Relaxed structures: Ga4BAs5

A uniaxial stress strained Ga4BAs5 along [11-20]. Positive strain is tensile. Indices refer to the conventional cell of the ordered crystal (R3m). On the cubic axes of the simpler crystal in which B and Ga aren't told apart, [11-20] is of the type <110>. The atoms and the rest of the lattice relaxed, so that the only stress is the imposed one.

Ga4BAs5 (R3m), relaxed in r2SCAN+D4:
{"group": "R3m", "cell": {"a": 3.877, "c": 47.687}, "sites": [["As", "3a", 0, 0, 0.1478], ["As", "3a", 0, 0, 0.3553], ["As", "3a", 0, 0, 0.5503], ["As", "3a", 0, 0, 0.7451], ["As", "3a", 0, 0, 0.9528], ["B", "3a", 0, 0, 0.3985], ["Ga", "3a", 0, 0, 0.0037], ["Ga", "3a", 0, 0, 0.1988], ["Ga", "3a", 0, 0, 0.6013], ["Ga", "3a", 0, 0, 0.7963]]}

Ga4BAs5 (R3m), relaxed in PBE0:
{"group": "R3m", "cell": {"a": 3.893, "c": 47.982}, "sites": [["As", "3a", 0, 0, 0.0471], ["As", "3a", 0, 0, 0.255], ["As", "3a", 0, 0, 0.4496], ["As", "3a", 0, 0, 0.6446], ["As", "3a", 0, 0, 0.8522], ["B", "3a", 0, 0, 0.6016], ["Ga", "3a", 0, 0, 0.2038], ["Ga", "3a", 0, 0, 0.3987], ["Ga", "3a", 0, 0, 0.8012], ["Ga", "3a", 0, 0, 0.9962]]}

Ga4BAs5 (R3m), relaxed in HSE06:
{"group": "R3m", "cell": {"a": 3.897, "c": 48.014}, "sites": [["As", "3a", 0, 0, 0.1478], ["As", "3a", 0, 0, 0.3554], ["As", "3a", 0, 0, 0.5503], ["As", "3a", 0, 0, 0.745], ["As", "3a", 0, 0, 0.9529], ["B", "3a", 0, 0, 0.3984], ["Ga", "3a", 0, 0, 0.0038], ["Ga", "3a", 0, 0, 0.1988], ["Ga", "3a", 0, 0, 0.6013], ["Ga", "3a", 0, 0, 0.7962]]}

Ga4BAs5 (R3m), -1% uniaxial strain along [11-20], relaxed in r2SCAN:
{"group": "Cm", "cell": {"a": 6.765, "b": 3.855, "c": 16.141, "beta": 98.19}, "sites": [["As", "2a", 0.05, 0.5, 0.6511], ["As", "2a", 0.148, 0, 0.4436], ["As", "2a", 0.2456, 0.5, 0.2355], ["As", "2a", 0.3543, 0, 0.0659], ["As", "2a", 0.4522, 0.5, 0.8586], ["B", "2a", 0.3972, 0, 0.1953], ["Ga", "2a", 0.0038, 0, 0.0111], ["Ga", "2a", 0.1018, 0.5, 0.8038], ["Ga", "2a", 0.1995, 0, 0.5963], ["Ga", "2a", 0.2976, 0.5, 0.3889]]}

Ga4BAs5 (R3m), -1% uniaxial strain along [11-20], relaxed in PBEsol:
{"group": "Cm", "cell": {"a": 6.749, "b": 3.845, "c": 16.123, "beta": 98.2}, "sites": [["As", "2a", 0.05, 0.5, 0.6512], ["As", "2a", 0.1476, 0, 0.4433], ["As", "2a", 0.2453, 0.5, 0.2347], ["As", "2a", 0.3546, 0, 0.0667], ["As", "2a", 0.4522, 0.5, 0.859], ["B", "2a", 0.3977, 0, 0.196], ["Ga", "2a", 0.0041, 0, 0.0114], ["Ga", "2a", 0.1017, 0.5, 0.8037], ["Ga", "2a", 0.1996, 0, 0.5959], ["Ga", "2a", 0.2972, 0.5, 0.3881]]}

Ga4BAs5 (R3m), -1% uniaxial strain along [11-20], relaxed in r2SCAN+D4:
{"group": "Cm", "cell": {"a": 6.736, "b": 3.839, "c": 16.082, "beta": 98.19}, "sites": [["As", "2a", 0.0501, 0.5, 0.6511], ["As", "2a", 0.1479, 0, 0.4436], ["As", "2a", 0.2455, 0.5, 0.2355], ["As", "2a", 0.3544, 0, 0.066], ["As", "2a", 0.4521, 0.5, 0.8587], ["B", "2a", 0.3974, 0, 0.1955], ["Ga", "2a", 0.0038, 0, 0.011], ["Ga", "2a", 0.1016, 0.5, 0.8037], ["Ga", "2a", 0.1997, 0, 0.5962], ["Ga", "2a", 0.2974, 0.5, 0.3887]]}

Ga4BAs5 (R3m), -1% uniaxial strain along [11-20], relaxed in PBE0:
{"group": "Cm", "cell": {"a": 6.762, "b": 3.854, "c": 16.181, "beta": 98.17}, "sites": [["As", "2a", 0.0502, 0.5, 0.6512], ["As", "2a", 0.1477, 0, 0.4435], ["As", "2a", 0.2452, 0.5, 0.2351], ["As", "2a", 0.3548, 0, 0.0664], ["As", "2a", 0.4521, 0.5, 0.8589], ["B", "2a", 0.3975, 0, 0.1953], ["Ga", "2a", 0.0043, 0, 0.0113], ["Ga", "2a", 0.1015, 0.5, 0.8038], ["Ga", "2a", 0.1997, 0, 0.5961], ["Ga", "2a", 0.2971, 0.5, 0.3884]]}

Ga4BAs5 (R3m), -1% uniaxial strain along [11-20], relaxed in HSE06:
{"group": "Cm", "cell": {"a": 6.769, "b": 3.858, "c": 16.192, "beta": 98.17}, "sites": [["As", "2a", 0.0502, 0.5, 0.6512], ["As", "2a", 0.1477, 0, 0.4435], ["As", "2a", 0.2452, 0.5, 0.235], ["As", "2a", 0.3548, 0, 0.0664], ["As", "2a", 0.4521, 0.5, 0.8589], ["B", "2a", 0.3974, 0, 0.1953], ["Ga", "2a", 0.0042, 0, 0.0113], ["Ga", "2a", 0.1015, 0.5, 0.8038], ["Ga", "2a", 0.1997, 0, 0.5961], ["Ga", "2a", 0.2971, 0.5, 0.3884]]}

Ga4BAs5 (R3m), -0.5% uniaxial strain along [11-20], relaxed in r2SCAN:
{"group": "Cm", "cell": {"a": 6.755, "b": 3.875, "c": 16.126, "beta": 98.11}, "sites": [["As", "2a", 0.0502, 0.5, 0.651], ["As", "2a", 0.1479, 0, 0.4436], ["As", "2a", 0.2454, 0.5, 0.2355], ["As", "2a", 0.3548, 0, 0.0658], ["As", "2a", 0.4525, 0.5, 0.8585], ["B", "2a", 0.3978, 0, 0.1953], ["Ga", "2a", 0.0038, 0, 0.0111], ["Ga", "2a", 0.1015, 0.5, 0.8038], ["Ga", "2a", 0.1992, 0, 0.5964], ["Ga", "2a", 0.2969, 0.5, 0.389]]}

Ga4BAs5 (R3m), -0.5% uniaxial strain along [11-20], relaxed in PBEsol:
{"group": "Cm", "cell": {"a": 6.738, "b": 3.864, "c": 16.108, "beta": 98.1}, "sites": [["As", "2a", 0.0501, 0.5, 0.6511], ["As", "2a", 0.1477, 0, 0.4433], ["As", "2a", 0.2452, 0.5, 0.2348], ["As", "2a", 0.3549, 0, 0.0665], ["As", "2a", 0.4526, 0.5, 0.8589], ["B", "2a", 0.3982, 0, 0.1959], ["Ga", "2a", 0.0039, 0, 0.0114], ["Ga", "2a", 0.1016, 0.5, 0.8038], ["Ga", "2a", 0.1992, 0, 0.596], ["Ga", "2a", 0.2967, 0.5, 0.3882]]}

Ga4BAs5 (R3m), -0.5% uniaxial strain along [11-20], relaxed in r2SCAN+D4:
{"group": "Cm", "cell": {"a": 6.726, "b": 3.858, "c": 16.067, "beta": 98.1}, "sites": [["As", "2a", 0.0502, 0.5, 0.6511], ["As", "2a", 0.1479, 0, 0.4436], ["As", "2a", 0.2454, 0.5, 0.2354], ["As", "2a", 0.3548, 0, 0.0659], ["As", "2a", 0.4525, 0.5, 0.8586], ["B", "2a", 0.3979, 0, 0.1955], ["Ga", "2a", 0.0038, 0, 0.0111], ["Ga", "2a", 0.1015, 0.5, 0.8038], ["Ga", "2a", 0.1992, 0, 0.5963], ["Ga", "2a", 0.2969, 0.5, 0.3888]]}

Ga4BAs5 (R3m), -0.5% uniaxial strain along [11-20], relaxed in PBE0:
{"group": "Cm", "cell": {"a": 6.753, "b": 3.874, "c": 16.166, "beta": 98.08}, "sites": [["As", "2a", 0.0502, 0.5, 0.6511], ["As", "2a", 0.1477, 0, 0.4434], ["As", "2a", 0.2451, 0.5, 0.2351], ["As", "2a", 0.3551, 0, 0.0663], ["As", "2a", 0.4526, 0.5, 0.8588], ["B", "2a", 0.398, 0, 0.1953], ["Ga", "2a", 0.004, 0, 0.0114], ["Ga", "2a", 0.1015, 0.5, 0.8038], ["Ga", "2a", 0.1991, 0, 0.5962], ["Ga", "2a", 0.2967, 0.5, 0.3885]]}

Ga4BAs5 (R3m), -0.5% uniaxial strain along [11-20], relaxed in HSE06:
{"group": "Cm", "cell": {"a": 6.76, "b": 3.878, "c": 16.177, "beta": 98.09}, "sites": [["As", "2a", 0.0502, 0.5, 0.6511], ["As", "2a", 0.1477, 0, 0.4434], ["As", "2a", 0.2451, 0.5, 0.235], ["As", "2a", 0.3551, 0, 0.0664], ["As", "2a", 0.4526, 0.5, 0.8588], ["B", "2a", 0.3979, 0, 0.1953], ["Ga", "2a", 0.004, 0, 0.0114], ["Ga", "2a", 0.1015, 0.5, 0.8039], ["Ga", "2a", 0.1991, 0, 0.5962], ["Ga", "2a", 0.2967, 0.5, 0.3885]]}

Ga4BAs5 (R3m), +0.5% uniaxial strain along [11-20], relaxed in r2SCAN:
{"group": "Cm", "cell": {"a": 6.735, "b": 3.914, "c": 16.097, "beta": 97.94}, "sites": [["As", "2a", 0.0468, 0, 0.1417], ["As", "2a", 0.1443, 0.5, 0.9344], ["As", "2a", 0.2551, 0, 0.7645], ["As", "2a", 0.3522, 0.5, 0.5566], ["As", "2a", 0.4496, 0, 0.3491], ["B", "2a", 0.101, 0.5, 0.8048], ["Ga", "2a", 0.2042, 0, 0.6108], ["Ga", "2a", 0.3016, 0.5, 0.4034], ["Ga", "2a", 0.3989, 0, 0.196], ["Ga", "2a", 0.4963, 0.5, 0.9888]]}

Ga4BAs5 (R3m), +0.5% uniaxial strain along [11-20], relaxed in PBEsol:
{"group": "Cm", "cell": {"a": 6.714, "b": 3.903, "c": 16.077, "beta": 97.91}, "sites": [["As", "2a", 0.0467, 0, 0.1412], ["As", "2a", 0.1438, 0.5, 0.9336], ["As", "2a", 0.2555, 0, 0.7653], ["As", "2a", 0.3522, 0.5, 0.5568], ["As", "2a", 0.4495, 0, 0.3491], ["B", "2a", 0.101, 0.5, 0.8041], ["Ga", "2a", 0.2044, 0, 0.6116], ["Ga", "2a", 0.3018, 0.5, 0.4038], ["Ga", "2a", 0.399, 0, 0.196], ["Ga", "2a", 0.4961, 0.5, 0.9884]]}

Ga4BAs5 (R3m), +0.5% uniaxial strain along [11-20], relaxed in r2SCAN+D4:
{"group": "Cm", "cell": {"a": 6.706, "b": 3.897, "c": 16.037, "beta": 97.93}, "sites": [["As", "2a", 0.0468, 0, 0.1416], ["As", "2a", 0.1443, 0.5, 0.9343], ["As", "2a", 0.2551, 0, 0.7646], ["As", "2a", 0.3522, 0.5, 0.5565], ["As", "2a", 0.4496, 0, 0.3491], ["B", "2a", 0.101, 0.5, 0.8045], ["Ga", "2a", 0.2042, 0, 0.6109], ["Ga", "2a", 0.3016, 0.5, 0.4035], ["Ga", "2a", 0.3989, 0, 0.1961], ["Ga", "2a", 0.4963, 0.5, 0.9888]]}

Ga4BAs5 (R3m), +0.5% uniaxial strain along [11-20], relaxed in PBE0:
{"group": "Cm", "cell": {"a": 6.734, "b": 3.913, "c": 16.136, "beta": 97.92}, "sites": [["As", "2a", 0.0468, 0, 0.1414], ["As", "2a", 0.1443, 0.5, 0.9339], ["As", "2a", 0.255, 0, 0.7649], ["As", "2a", 0.3522, 0.5, 0.5567], ["As", "2a", 0.4495, 0, 0.349], ["B", "2a", 0.1011, 0.5, 0.8047], ["Ga", "2a", 0.2042, 0, 0.6112], ["Ga", "2a", 0.3016, 0.5, 0.4036], ["Ga", "2a", 0.3989, 0, 0.196], ["Ga", "2a", 0.4964, 0.5, 0.9885]]}

Ga4BAs5 (R3m), +0.5% uniaxial strain along [11-20], relaxed in HSE06:
{"group": "Cm", "cell": {"a": 6.741, "b": 3.917, "c": 16.147, "beta": 97.92}, "sites": [["As", "2a", 0.0468, 0, 0.1413], ["As", "2a", 0.1443, 0.5, 0.9338], ["As", "2a", 0.2551, 0, 0.765], ["As", "2a", 0.3522, 0.5, 0.5567], ["As", "2a", 0.4495, 0, 0.349], ["B", "2a", 0.1011, 0.5, 0.8048], ["Ga", "2a", 0.2043, 0, 0.6112], ["Ga", "2a", 0.3016, 0.5, 0.4036], ["Ga", "2a", 0.3989, 0, 0.196], ["Ga", "2a", 0.4964, 0.5, 0.9885]]}

Ga4BAs5 (R3m), +1% uniaxial strain along [11-20], relaxed in r2SCAN:
{"group": "Cm", "cell": {"a": 6.725, "b": 3.933, "c": 16.082, "beta": 97.85}, "sites": [["As", "2a", 0.0465, 0, 0.1417], ["As", "2a", 0.1438, 0.5, 0.9345], ["As", "2a", 0.2553, 0, 0.7645], ["As", "2a", 0.3523, 0.5, 0.5566], ["As", "2a", 0.4495, 0, 0.3492], ["B", "2a", 0.1004, 0.5, 0.8048], ["Ga", "2a", 0.2048, 0, 0.6107], ["Ga", "2a", 0.302, 0.5, 0.4033], ["Ga", "2a", 0.3991, 0, 0.196], ["Ga", "2a", 0.4963, 0.5, 0.9887]]}

Ga4BAs5 (R3m), +1% uniaxial strain along [11-20], relaxed in PBEsol:
{"group": "Cm", "cell": {"a": 6.703, "b": 3.922, "c": 16.062, "beta": 97.81}, "sites": [["As", "2a", 0.0463, 0, 0.1413], ["As", "2a", 0.1432, 0.5, 0.9336], ["As", "2a", 0.2558, 0, 0.7653], ["As", "2a", 0.3522, 0.5, 0.5569], ["As", "2a", 0.4493, 0, 0.3491], ["B", "2a", 0.1006, 0.5, 0.804], ["Ga", "2a", 0.205, 0, 0.6115], ["Ga", "2a", 0.3022, 0.5, 0.4038], ["Ga", "2a", 0.3992, 0, 0.196], ["Ga", "2a", 0.4961, 0.5, 0.9884]]}

Ga4BAs5 (R3m), +1% uniaxial strain along [11-20], relaxed in r2SCAN+D4:
{"group": "Cm", "cell": {"a": 6.696, "b": 3.916, "c": 16.022, "beta": 97.83}, "sites": [["As", "2a", 0.0465, 0, 0.1417], ["As", "2a", 0.1438, 0.5, 0.9344], ["As", "2a", 0.2553, 0, 0.7646], ["As", "2a", 0.3523, 0.5, 0.5566], ["As", "2a", 0.4494, 0, 0.3492], ["B", "2a", 0.1004, 0.5, 0.8046], ["Ga", "2a", 0.2048, 0, 0.6108], ["Ga", "2a", 0.302, 0.5, 0.4034], ["Ga", "2a", 0.3991, 0, 0.196], ["Ga", "2a", 0.4964, 0.5, 0.9888]]}

Ga4BAs5 (R3m), +1% uniaxial strain along [11-20], relaxed in PBE0:
{"group": "Cm", "cell": {"a": 6.726, "b": 3.932, "c": 16.121, "beta": 97.83}, "sites": [["As", "2a", 0.0465, 0, 0.1414], ["As", "2a", 0.1441, 0.5, 0.934], ["As", "2a", 0.255, 0, 0.7649], ["As", "2a", 0.3521, 0.5, 0.5567], ["As", "2a", 0.4493, 0, 0.3491], ["B", "2a", 0.1006, 0.5, 0.8048], ["Ga", "2a", 0.2047, 0, 0.6111], ["Ga", "2a", 0.3019, 0.5, 0.4035], ["Ga", "2a", 0.3991, 0, 0.1959], ["Ga", "2a", 0.4967, 0.5, 0.9885]]}

Ga4BAs5 (R3m), +1% uniaxial strain along [11-20], relaxed in HSE06:
{"group": "Cm", "cell": {"a": 6.732, "b": 3.936, "c": 16.132, "beta": 97.84}, "sites": [["As", "2a", 0.0464, 0, 0.1414], ["As", "2a", 0.144, 0.5, 0.934], ["As", "2a", 0.2551, 0, 0.765], ["As", "2a", 0.3522, 0.5, 0.5568], ["As", "2a", 0.4493, 0, 0.3491], ["B", "2a", 0.1006, 0.5, 0.8048], ["Ga", "2a", 0.2048, 0, 0.6111], ["Ga", "2a", 0.3019, 0.5, 0.4035], ["Ga", "2a", 0.3991, 0, 0.1959], ["Ga", "2a", 0.4966, 0.5, 0.9884]]}

Ga4BAs5 (R3m), +1% uniaxial strain along [11-20], other dimensions held, relaxed in r2SCAN:
{"group": "Cm", "cell": {"a": 6.745, "b": 3.933, "c": 16.112, "beta": 98.02}, "sites": [["As", "2a", 0.0467, 0, 0.1417], ["As", "2a", 0.1442, 0.5, 0.9345], ["As", "2a", 0.2551, 0, 0.7645], ["As", "2a", 0.3521, 0.5, 0.5566], ["As", "2a", 0.4495, 0, 0.3492], ["B", "2a", 0.1005, 0.5, 0.8049], ["Ga", "2a", 0.2045, 0, 0.6107], ["Ga", "2a", 0.3019, 0.5, 0.4033], ["Ga", "2a", 0.3991, 0, 0.1959], ["Ga", "2a", 0.4965, 0.5, 0.9887]]}

Ga4BAs5 (R3m), +1% uniaxial strain along [11-20], other dimensions held, relaxed in PBEsol:
{"group": "Cm", "cell": {"a": 6.726, "b": 3.922, "c": 16.092, "beta": 98.01}, "sites": [["As", "2a", 0.0465, 0, 0.1413], ["As", "2a", 0.1437, 0.5, 0.9337], ["As", "2a", 0.2555, 0, 0.7653], ["As", "2a", 0.3519, 0.5, 0.5569], ["As", "2a", 0.4493, 0, 0.3492], ["B", "2a", 0.1006, 0.5, 0.8041], ["Ga", "2a", 0.2047, 0, 0.6115], ["Ga", "2a", 0.302, 0.5, 0.4037], ["Ga", "2a", 0.3992, 0, 0.196], ["Ga", "2a", 0.4965, 0.5, 0.9883]]}

Ga4BAs5 (R3m), +1% uniaxial strain along [11-20], other dimensions held, relaxed in r2SCAN+D4:
{"group": "Cm", "cell": {"a": 6.716, "b": 3.916, "c": 16.052, "beta": 98.02}, "sites": [["As", "2a", 0.0466, 0, 0.1417], ["As", "2a", 0.1442, 0.5, 0.9344], ["As", "2a", 0.2551, 0, 0.7646], ["As", "2a", 0.3521, 0.5, 0.5566], ["As", "2a", 0.4494, 0, 0.3492], ["B", "2a", 0.1005, 0.5, 0.8046], ["Ga", "2a", 0.2045, 0, 0.6108], ["Ga", "2a", 0.3019, 0.5, 0.4034], ["Ga", "2a", 0.3991, 0, 0.196], ["Ga", "2a", 0.4966, 0.5, 0.9887]]}

Ga4BAs5 (R3m), +1% uniaxial strain along [11-20], other dimensions held, relaxed in PBE0:
{"group": "Cm", "cell": {"a": 6.744, "b": 3.932, "c": 16.151, "beta": 98.0}, "sites": [["As", "2a", 0.0466, 0, 0.1414], ["As", "2a", 0.1444, 0.5, 0.934], ["As", "2a", 0.2549, 0, 0.7649], ["As", "2a", 0.352, 0.5, 0.5567], ["As", "2a", 0.4493, 0, 0.3491], ["B", "2a", 0.1007, 0.5, 0.8048], ["Ga", "2a", 0.2045, 0, 0.6111], ["Ga", "2a", 0.3018, 0.5, 0.4035], ["Ga", "2a", 0.3991, 0, 0.1959], ["Ga", "2a", 0.4969, 0.5, 0.9885]]}

Ga4BAs5 (R3m), +1% uniaxial strain along [11-20], other dimensions held, relaxed in HSE06:
{"group": "Cm", "cell": {"a": 6.75, "b": 3.936, "c": 16.162, "beta": 98.0}, "sites": [["As", "2a", 0.0466, 0, 0.1414], ["As", "2a", 0.1443, 0.5, 0.934], ["As", "2a", 0.2549, 0, 0.765], ["As", "2a", 0.352, 0.5, 0.5568], ["As", "2a", 0.4493, 0, 0.3491], ["B", "2a", 0.1006, 0.5, 0.8049], ["Ga", "2a", 0.2045, 0, 0.6111], ["Ga", "2a", 0.3018, 0.5, 0.4035], ["Ga", "2a", 0.3991, 0, 0.1959], ["Ga", "2a", 0.4968, 0.5, 0.9884]]}
